Relaxed structures: CaSiO3

Biaxial strain was applied to CaSiO3 in the (001) plane. Positive strain is tensile. The atoms and the rest of the lattice relaxed, so that the only stress is the imposed one.

CaSiO3 (C2/c), -1% biaxial strain in the (001) plane, relaxed in r2SCAN:
{"group": "C2/c", "cell": {"a": 11.688, "b": 6.777, "c": 10.582, "beta": 110.98}, "sites": [["Ca", "4c", 0.25, 0.25, 0], ["Ca", "8f", 0.086, 0.2426, 0.4991], ["O", "4e", 0, 0.3561, 0.25], ["O", "8f", 0.0494, 0.0544, 0.8942], ["O", "8f", 0.1129, 0.3048, 0.7483], ["O", "8f", 0.1284, 0.4042, 0.0972], ["O", "8f", 0.23, 0.3985, 0.3876], ["Si", "4e", 0, 0.1571, 0.75], ["Si", "8f", 0.1292, 0.4522, 0.2452]]}

CaSiO3 (C2/c), -1% biaxial strain in the (001) plane, relaxed in PBEsol:
{"group": "C2/c", "cell": {"a": 11.666, "b": 6.764, "c": 10.562, "beta": 111.0}, "sites": [["Ca", "4d", 0.25, 0.25, 0.5], ["Ca", "8f", 0.0859, 0.243, 0.9992], ["O", "4e", 0, 0.3535, 0.75], ["O", "8f", 0.0499, 0.0539, 0.3957], ["O", "8f", 0.1142, 0.3034, 0.2484], ["O", "8f", 0.1282, 0.4039, 0.5959], ["O", "8f", 0.2307, 0.3983, 0.8892], ["Si", "4e", 0, 0.156, 0.25], ["Si", "8f", 0.1297, 0.4516, 0.7453]]}

CaSiO3 (C2/c), +1% biaxial strain in the (001) plane, relaxed in r2SCAN:
{"group": "C2/c", "cell": {"a": 11.924, "b": 6.914, "c": 10.444, "beta": 111.53}, "sites": [["Ca", "4d", 0.25, 0.25, 0.5], ["Ca", "8f", 0.0878, 0.2386, 0.9989], ["O", "4e", 0, 0.36, 0.75], ["O", "8f", 0.0503, 0.0573, 0.3954], ["O", "8f", 0.1104, 0.3074, 0.2472], ["O", "8f", 0.1271, 0.4045, 0.595], ["O", "8f", 0.2285, 0.3994, 0.8878], ["Si", "4e", 0, 0.1614, 0.25], ["Si", "8f", 0.1271, 0.4535, 0.7441]]}

CaSiO3 (C2/c), +1% biaxial strain in the (001) plane, relaxed in PBEsol:
{"group": "C2/c", "cell": {"a": 11.902, "b": 6.9, "c": 10.422, "beta": 111.56}, "sites": [["Ca", "4d", 0.25, 0.25, 0.5], ["Ca", "8f", 0.0878, 0.2389, 0.9989], ["O", "4e", 0, 0.3576, 0.75], ["O", "8f", 0.0508, 0.0567, 0.3969], ["O", "8f", 0.1116, 0.3061, 0.2473], ["O", "8f", 0.1271, 0.4041, 0.5937], ["O", "8f", 0.2292, 0.3991, 0.8895], ["Si", "4e", 0, 0.1603, 0.25], ["Si", "8f", 0.1277, 0.4529, 0.7442]]}

CaSiO3 (C2/c), +2% biaxial strain in the (001) plane, relaxed in r2SCAN:
{"group": "C2/c", "cell": {"a": 12.042, "b": 6.983, "c": 10.375, "beta": 111.81}, "sites": [["Ca", "4d", 0.25, 0.25, 0.5], ["Ca", "8f", 0.0889, 0.2364, 0.9988], ["O", "4e", 0, 0.3619, 0.75], ["O", "8f", 0.0508, 0.0588, 0.396], ["O", "8f", 0.1091, 0.3086, 0.2466], ["O", "8f", 0.1266, 0.4045, 0.5939], ["O", "8f", 0.2276, 0.4, 0.8881], ["Si", "4e", 0, 0.1635, 0.25], ["Si", "8f", 0.1261, 0.4541, 0.7436]]}

CaSiO3 (C2/c), +2% biaxial strain in the (001) plane, relaxed in PBEsol:
{"group": "C2/c", "cell": {"a": 12.02, "b": 6.969, "c": 10.352, "beta": 111.84}, "sites": [["Ca", "4c", 0.25, 0.25, 0], ["Ca", "8f", 0.0889, 0.2367, 0.4988], ["O", "4e", 0, 0.3595, 0.25], ["O", "8f", 0.0513, 0.0581, 0.8975], ["O", "8f", 0.1103, 0.3074, 0.7466], ["O", "8f", 0.1267, 0.4041, 0.0927], ["O", "8f", 0.2284, 0.3996, 0.3898], ["Si", "4e", 0, 0.1624, 0.75], ["Si", "8f", 0.1267, 0.4535, 0.2437]]}

CaSiO3 (C2/c), +2% biaxial strain in the (001) plane, other dimensions held, relaxed in r2SCAN:
{"group": "C2/c", "cell": {"a": 12.042, "b": 6.983, "c": 10.541, "beta": 111.64}, "sites": [["Ca", "4d", 0.25, 0.25, 0.5], ["Ca", "8f", 0.0888, 0.2359, 0.999], ["O", "4e", 0, 0.3616, 0.75], ["O", "8f", 0.05, 0.059, 0.3942], ["O", "8f", 0.1092, 0.3087, 0.2467], ["O", "8f", 0.1279, 0.4036, 0.5973], ["O", "8f", 0.2272, 0.4007, 0.8876], ["Si", "4e", 0, 0.1636, 0.25], ["Si", "8f", 0.1264, 0.4538, 0.7444]]}

CaSiO3 (C2/c), +2% biaxial strain in the (001) plane, other dimensions held, relaxed in PBEsol:
{"group": "C2/c", "cell": {"a": 12.02, "b": 6.969, "c": 10.519, "beta": 111.67}, "sites": [["Ca", "4c", 0.25, 0.25, 0], ["Ca", "8f", 0.0888, 0.236, 0.499], ["O", "4e", 0, 0.3592, 0.25], ["O", "8f", 0.0506, 0.0583, 0.8957], ["O", "8f", 0.1104, 0.3075, 0.7467], ["O", "8f", 0.128, 0.403, 0.0961], ["O", "8f", 0.2279, 0.4003, 0.3893], ["Si", "4e", 0, 0.1625, 0.75], ["Si", "8f", 0.1269, 0.4532, 0.2444]]}
